Hexagonal VNi5 from first principles

VNi5 was built from CrNi5 (P-62m) by replacing Cr by V.

Method
r2SCAN: meta-GGA DFT (our DFT code), gave the structure
PBEsol: plane-wave DFT (our DFT code), relaxed for itself
MACE-MPA-0: machine-learned potential, relaxed for itself

Computing times, on virtual CPUs of a shared AMD EPYC server
Method | k-points | One run
r2SCAN (our DFT code) | 11×11×10 | 57 s on 1 CPU
PBEsol (our DFT code) | 11×11×10 | 39 s on 1 CPU
RPA@PBEsol (VASP) | n/a | not given
MACE-MPA-0 | n/a | under 1 s on 1 CPU
PBEsol+DMFT (w2dynamics) | 16×16×16 | not given
One run is the wall time to compute the 6-atom cell from scratch, at fixed geometry with those k-points, plus any analysis of its bands, orbitals and charges, which differs between methods. The RPA's time for a cell covers about twenty starts of its program, on the primitive cell and several k-meshes, which count as one run. DMFT's k-points and times are for primitive cells, which can have fewer atoms, and one run covers its bands and all the iterations of its loop.

The properties listed below are for a state with no moment on Ni. The density of states is a broadened average over interpolated bands, and can be 20% or more from the value at the Fermi level itself.

Structure
The crystal is hexagonal (P-62m). Its primitive cell in POSCAR format:
VNi5
1.0
4.3042 0 0
-2.1521 3.7275 0
0 0 4.0009
V Ni
1 5
Direct
0 0 0
0.3333 0.6667 0
0.6667 0.3333 0
0.3405 0 0.5
0.6595 0.6595 0.5
0 0.3405 0.5

Properties
Property | Method and value
Formation energy (eV/atom) | r2SCAN gives −0.104, PBEsol gives −0.165, MACE-MPA-0 gives −0.150
Volume per atom (Å³) | r2SCAN gives 10.70, PBEsol gives 10.62, MACE-MPA-0 gives 11.10
Bulk modulus (GPa) | PBEsol gives 240, MACE-MPA-0 gives 218
Density of states at E_F (states/eV per atom) | r2SCAN gives 1.02, PBEsol gives 1.06
Shear modulus (GPa) | PBEsol gives 91, MACE-MPA-0 gives 85
Debye temperature from elasticity (K) | PBEsol gives 483, MACE-MPA-0 gives 470
Highest phonon at Γ (cm⁻¹) | r2SCAN gives 311, PBEsol gives 314, MACE-MPA-0 gives 281

It has no band gap in r2SCAN, and the states at the Fermi level are mainly Ni d. Dynamical mean-field theory (PBEsol+DMFT in w2dynamics; U = 8.5 eV and J = 0.93 eV on Ni d; U = 4.9 eV and J = 0.64 eV on V d) describes the paramagnet at 600 K. Such results depend on U and J. The paramagnet is a Fermi liquid. It has a mass enhancement of 1.5 and no large unscreened d moment.

Stability
At 0 K, r2SCAN finds no imaginary vibration at the zone centre. The RPA's numerical error is about 5 meV per atom in a crystal with a clear gap and 15 in one without (40 in a magnetic metal), or at times three times that, so it doesn't resolve smaller differences. Its formation energies count from magnetic elements whose own energies can be 0.1 to 0.2 eV per atom off. In RPA@PBEsol (VASP), at the r2SCAN geometry and so with some strain energy, this crystal's formation energy from the elements is −0.114 eV/atom.